Computed properties of BaAuAs2 (Cmcm)

This crystal was modelled from BaPdSb2 (Cmcm) by replacing Sb by As, then replacing Pd by Au.

How was it computed?
Our DFT code relaxed the cell in r2SCAN, with our DFT code's soft PAW datasets, plane waves to 500 eV, Gaussian smearing of 0.1 eV. A copy was also relaxed with PBEsol (our DFT code) and the machine-learned potential SevenNet-l3i5.

Computing times, on virtual CPUs of a shared AMD EPYC server
Method | k-points | One run
r2SCAN (our DFT code) | 9×9×9 | 2.8 min on 1 CPU
r2SCAN (VASP) | 9×9×9 | not given
PBEsol (our DFT code) | 9×9×9 | 1.9 min on 1 CPU
MVS (VASP) | 9×9×9 | not given
r2SCAN (our DFT code, second run) | 9×9×9 | 93 s on 4 CPUs
HSE06 (our DFT code) | 7×7×7 | 49 s on 12 CPUs
SevenNet-l3i5 | n/a | under 1 s on 1 CPU
One run is the wall time to compute the 8-atom cell from scratch, at fixed geometry with those k-points, plus any analysis of its bands, orbitals and charges, which differs between methods.

r2SCAN: This metal's phonons change too much with the k-mesh or smearing to give. The density of states is a broadened average over interpolated bands, and can be 20% or more from the value at the Fermi level itself.

What does the calculation predict?
Method | Formation energy (eV/atom) | Volume per atom (Å³) | Density of states at E_F (states/eV per atom)
r2SCAN | −0.766 | 25.14 | 0.34
PBEsol | −0.699 | 24.22 | 0.36
SevenNet-l3i5 | −0.679 | 25.82 | n/a

It has no band gap in r2SCAN. It has none in HSE06 either.

What is known of its stability?
At 0 K, r2SCAN finds no imaginary vibration at the zone centre, though the hybrid HSE06 in our DFT code finds a vibration that is very soft or unstable.

Where are the atoms?
The crystal is orthorhombic (Cmcm). Its primitive cell in extended XYZ format, in Å:
8
Lattice="4.8549 0 0 0 0 4.7417 2.4274 -8.7382 0" pbc="T T T"
Au 2.427 -3.227 3.556
Au 4.855 -5.511 1.185
As 2.427 -0.559 3.556
As 4.855 -8.18 1.185
As 4.855 -4.352 3.556
As 2.427 -4.386 1.185
Ba 2.427 -6.903 3.556
Ba 4.855 -1.835 1.185